Relaxed structures: SiC

Films of SiC with (10-10) faces were cut to different thicknesses. Hydrogen caps every broken bond. The in-plane lattice was held at the bulk's, and all atoms relaxed.

The (10-10) surface of SiC (P63mc), 8.1 Å film, hydrogen-capped, relaxed in PBE (Quantum ESPRESSO):
32
Lattice="3.0928 0 0 0 10.1251 0 0 0 22.9269" pbc="T T F"
H 0 0.136 6.488
H 0 2.897 6.876
H 1.546 7.768 7.38
H 1.546 5.405 7.773
Si 0 0.632 7.906
C 0 2.523 7.918
Si 1.546 3.162 8.781
C 1.546 5.045 8.822
Si 1.546 8.237 8.809
C 1.546 10.12 8.786
Si 0 5.698 9.675
C 0 7.598 9.678
Si 1.546 0.629 10.574
C 1.546 2.532 10.568
Si 0 3.161 11.459
C 0 5.059 11.461
Si 0 8.223 11.468
C 0 10.121 11.466
Si 1.546 5.691 12.352
C 1.546 7.594 12.359
C 0 2.535 13.249
Si 0 0.635 13.252
Si 1.546 3.175 14.118
C 1.546 5.057 14.141
Si 1.546 8.225 14.146
C 1.546 10.108 14.105
Si 0 5.695 15.02
C 0 7.586 15.009
H 1.546 0.343 15.154
H 1.546 2.706 15.547
H 0 7.96 16.051
H 0 5.199 16.439
